Relaxed structures: Hg3S2Se

Films of Hg3S2Se with (010) faces were cut to different thicknesses. Each has the bulk's composition, and bare surfaces. Indices refer to the conventional cell of the ordered crystal (Cm). On the cubic axes of the simpler crystal in which S and Se aren't told apart, (010) is of the type {110}. The in-plane lattice was held at the bulk's, and all atoms relaxed.

The (010) surface of Hg3S2Se (Cm), 6.3 Å film, relaxed in PBEsol:
12
Lattice="7.3068 -0.0001 0 -2.431 6.8794 0 0 0 17.238" pbc="T T F"
Se 0.007 2.577 6.281
S 2.486 5.987 6.431
Hg 7.105 0.107 6.977
Hg 2.268 3.591 6.977
S 3.812 2.466 8.619
Hg -1.026 3.306 8.619
S -1.053 5.913 8.619
Hg 1.404 6.751 8.619
Hg 7.105 0.107 10.261
Hg 2.268 3.591 10.261
S 2.486 5.987 10.807
Se 0.007 2.577 10.957

The (010) surface of Hg3S2Se (Cm), 12.6 Å film, relaxed in PBEsol:
24
Lattice="7.3068 -0.0001 0 -2.431 6.8794 0 0 0 23.5577" pbc="T T F"
Se 0.051 2.562 6.22
S 2.491 5.964 6.459
Hg 7.052 0.162 7.118
Hg 2.22 3.599 7.169
Hg 6.073 3.449 8.308
Hg 1.234 6.868 8.415
S -1.129 5.961 8.722
S 3.752 2.511 8.779
Se 0.072 2.547 10.57
S 2.505 5.969 10.609
Hg 4.895 6.798 10.869
Hg 2.531 3.451 10.956
Hg 3.746 0.011 12.601
Hg 6.11 3.358 12.689
S 3.721 2.529 12.949
Se -1.143 5.987 12.988
S 0.087 2.521 14.835
S 2.537 5.95 14.779
Hg 2.449 3.428 15.142
Hg 7.288 0.01 15.25
Hg 3.435 0.159 16.389
Hg 5.836 3.602 16.44
S 3.707 2.524 17.099
Se -1.165 6.001 17.338

The (010) surface of Hg3S2Se (Cm), 19.0 Å film, relaxed in PBEsol:
36
Lattice="7.3068 -0.0001 0 -2.431 6.8794 0 0 0 29.8773" pbc="T T F"
Se 0.022 2.601 6.212
S 2.44 5.974 6.471
Hg 7.003 0.191 7.046
Hg 2.21 3.597 7.158
Hg -1.217 3.449 8.354
Hg 1.244 6.845 8.495
S -1.157 5.982 8.642
S 3.745 2.514 8.761
Se 0.028 2.582 10.625
S 2.458 5.994 10.681
Hg 4.858 6.822 10.718
Hg 2.514 3.455 10.879
Hg -1.175 3.352 12.842
Se -1.155 5.995 12.839
Hg 1.351 6.862 12.795
S 3.716 2.537 12.895
Hg 7.265 0.029 14.939
S 0.051 2.566 14.939
Hg 2.454 3.432 14.939
S 2.467 5.99 14.939
S 3.716 2.537 16.982
Hg -1.175 3.352 17.035
Se -1.155 5.995 17.038
Hg 1.351 6.862 17.082
Hg 2.514 3.455 18.998
S 2.458 5.994 19.196
Hg 4.858 6.822 19.16
Se 0.028 2.582 19.252
S 3.745 2.514 21.116
S -1.157 5.982 21.236
Hg 1.244 6.845 21.383
Hg -1.217 3.449 21.523
Hg 2.21 3.597 22.719
Hg 7.003 0.191 22.831
S 2.44 5.974 23.406
Se 0.022 2.601 23.665
